Relaxed structures: VNbO4

One point defect at a time was put into VNbO4: V vacancy; Nb vacancy; H interstitial. The perfect cell has 24 atoms. Its lattice was held, and the atoms relaxed.

A neutral H interstitial in VNbO4 (P-421m), 24-atom cell, spin-polarized, relaxed in PBEsol (VASP):
25
Lattice="-4.6786 4.6786 0 -4.6786 -4.6786 0 4.6786 0 5.8953" pbc="T T T"
Nb -2.152 -0.063 0.634
O -3.624 -1.448 0.702
Nb -6.955 0 0.747
O -0.907 1.439 0.725
O -5.572 1.472 0.69
O -3.64 3.224 0.704
O -3.253 -3.745 2.162
V -4.594 -2.361 2.196
O -5.864 -0.876 2.152
O -1.3 -0.905 2.192
H -4.226 0.139 2.162
O -3.448 0.773 2.157
V -4.661 2.437 2.195
V 2.442 0.021 3.547
O -0.918 -3.246 3.641
O 1.101 -1.397 3.613
V -2.261 -0.025 3.631
O -0.941 1.399 3.625
O -3.6 -1.426 3.657
Nb 0.11 -2.305 5.003
Nb 0.107 2.259 5.008
O -1.287 -0.897 5.124
O -3.229 0.9 5.123
O 1.471 0.87 5.103
O -1.279 3.764 5.069
